Relaxed structures: MnAg3

Shear strain was applied to MnAg3 between [110] and [001]. The strain is the decrease of the right angle between them, in hundredths of a radian. Only the atoms relaxed in the strained cells.

MnAg3 (P4/mmm), +1.2% shear strain between [110] and [001], spin-polarized, relaxed in PBEsol (VASP):
{"group": "C2/m", "cell": {"a": 5.661, "b": 5.661, "c": 4.06, "beta": 90.69}, "sites": [["Ag", "2b", 0, 0.5, 0], ["Ag", "4f", 0.25, 0.25, 0.5], ["Mn", "2a", 0, 0, 0]]}

MnAg3 (P4/mmm), +2.4% shear strain between [110] and [001], spin-polarized, relaxed in PBEsol (VASP):
{"group": "C2/m", "cell": {"a": 5.661, "b": 5.661, "c": 4.06, "beta": 91.38}, "sites": [["Ag", "2b", 0, 0.5, 0], ["Ag", "4f", 0.25, 0.25, 0.5], ["Mn", "2a", 0, 0, 0]]}

MnAg3 (P4/mmm), +3.6% shear strain between [110] and [001], spin-polarized, relaxed in PBEsol (VASP):
{"group": "C2/m", "cell": {"a": 5.662, "b": 5.661, "c": 4.06, "beta": 92.06}, "sites": [["Ag", "2b", 0, 0.5, 0], ["Ag", "4f", 0.25, 0.25, 0.5], ["Mn", "2a", 0, 0, 0]]}
